Relaxed structures: MnRu4FeGa2

In MnRu4FeGa2, one Ga atom in 8 (site 1 of 2) was replaced by Si or Zn. All runs used one cell of 32 atoms, in which the atoms and the lattice relaxed.

MnRu4FeGa2 (P4/mmm), spin-polarized, relaxed in r2SCAN:
{"group": "P4/mmm", "cell": {"a": 4.21, "c": 5.957}, "sites": [["Fe", "1d", 0.5, 0.5, 0.5], ["Ga", "1b", 0, 0, 0.5], ["Ga", "1c", 0.5, 0.5, 0], ["Mn", "1a", 0, 0, 0], ["Ru", "4i", 0, 0.5, 0.2507]]}

MnRu4FeGa2 (P4/mmm), spin-polarized, relaxed in PBEsol:
{"group": "P4/mmm", "cell": {"a": 4.181, "c": 5.915}, "sites": [["Fe", "1d", 0.5, 0.5, 0.5], ["Ga", "1b", 0, 0, 0.5], ["Ga", "1c", 0.5, 0.5, 0], ["Mn", "1a", 0, 0, 0], ["Ru", "4i", 0, 0.5, 0.2503]]}

MnRu4FeGa2 (P4/mmm), spin-polarized, relaxed in r2SCAN+rVV10:
{"group": "P4/mmm", "cell": {"a": 4.197, "c": 5.938}, "sites": [["Fe", "1d", 0.5, 0.5, 0.5], ["Ga", "1b", 0, 0, 0.5], ["Ga", "1c", 0.5, 0.5, 0], ["Mn", "1a", 0, 0, 0], ["Ru", "4i", 0, 0.5, 0.2508]]}

Si substituting for Ga (site 1 of 2) in MnRu4FeGa2 (P4/mmm), 1 in 8, spin-polarized, relaxed in r2SCAN:
{"group": "I4/mmm", "cell": {"a": 8.406, "c": 11.892}, "sites": [["Fe", "8h", 0.249, 0.249, 0.5], ["Ga", "2b", 0, 0, 0.5], ["Ga", "4c", 0, 0.5, 0], ["Ga", "8f", 0.25, 0.25, 0.25], ["Mn", "4d", 0, 0.5, 0.25], ["Mn", "4e", 0, 0, 0.2507], ["Ru", "16n", 0, 0.2446, 0.1221], ["Ru", "16n", 0, 0.2505, 0.3751], ["Si", "2a", 0, 0, 0]]}

Si substituting for Ga (site 1 of 2) in MnRu4FeGa2 (P4/mmm), 1 in 8, spin-polarized, relaxed in PBEsol:
{"group": "I4/mmm", "cell": {"a": 8.35, "c": 11.812}, "sites": [["Fe", "8h", 0.2488, 0.2488, 0.5], ["Ga", "2b", 0, 0, 0.5], ["Ga", "4c", 0, 0.5, 0], ["Ga", "8f", 0.25, 0.25, 0.25], ["Mn", "4d", 0, 0.5, 0.25], ["Mn", "4e", 0, 0, 0.2508], ["Ru", "16n", 0, 0.2448, 0.1224], ["Ru", "16n", 0, 0.2508, 0.3747], ["Si", "2a", 0, 0, 0]]}

Si substituting for Ga (site 1 of 2) in MnRu4FeGa2 (P4/mmm), 1 in 8, spin-polarized, relaxed in r2SCAN+rVV10:
{"group": "I4/mmm", "cell": {"a": 8.381, "c": 11.856}, "sites": [["Fe", "8h", 0.249, 0.249, 0.5], ["Ga", "2b", 0, 0, 0.5], ["Ga", "4c", 0, 0.5, 0], ["Ga", "8f", 0.25, 0.25, 0.25], ["Mn", "4d", 0, 0.5, 0.25], ["Mn", "4e", 0, 0, 0.2508], ["Ru", "16n", 0, 0.2447, 0.1222], ["Ru", "16n", 0, 0.2504, 0.3751], ["Si", "2a", 0, 0, 0]]}

Zn substituting for Ga (site 1 of 2) in MnRu4FeGa2 (P4/mmm), 1 in 8, spin-polarized, relaxed in r2SCAN:
{"group": "I4/mmm", "cell": {"a": 8.416, "c": 11.907}, "sites": [["Fe", "8h", 0.2489, 0.2489, 0], ["Ga", "2b", 0, 0, 0.5], ["Ga", "4c", 0, 0.5, 0], ["Ga", "8f", 0.25, 0.25, 0.25], ["Mn", "4d", 0, 0.5, 0.25], ["Mn", "4e", 0, 0, 0.249], ["Ru", "16n", 0, 0.2498, 0.3756], ["Ru", "16n", 0, 0.2509, 0.1249], ["Zn", "2a", 0, 0, 0]]}

Zn substituting for Ga (site 1 of 2) in MnRu4FeGa2 (P4/mmm), 1 in 8, spin-polarized, relaxed in PBEsol:
{"group": "I4/mmm", "cell": {"a": 8.357, "c": 11.819}, "sites": [["Fe", "8h", 0.2486, 0.2486, 0], ["Ga", "2b", 0, 0, 0.5], ["Ga", "4c", 0, 0.5, 0], ["Ga", "8f", 0.25, 0.25, 0.25], ["Mn", "4d", 0, 0.5, 0.25], ["Mn", "4e", 0, 0, 0.2489], ["Ru", "16n", 0, 0.2496, 0.3754], ["Ru", "16n", 0, 0.2508, 0.1251], ["Zn", "2a", 0, 0, 0]]}

Zn substituting for Ga (site 1 of 2) in MnRu4FeGa2 (P4/mmm), 1 in 8, spin-polarized, relaxed in r2SCAN+rVV10:
{"group": "I4/mmm", "cell": {"a": 8.391, "c": 11.87}, "sites": [["Fe", "8h", 0.2489, 0.2489, 0], ["Ga", "2b", 0, 0, 0.5], ["Ga", "4c", 0, 0.5, 0], ["Ga", "8f", 0.25, 0.25, 0.25], ["Mn", "4d", 0, 0.5, 0.25], ["Mn", "4e", 0, 0, 0.249], ["Ru", "16n", 0, 0.2498, 0.3756], ["Ru", "16n", 0, 0.2509, 0.1249], ["Zn", "2a", 0, 0, 0]]}
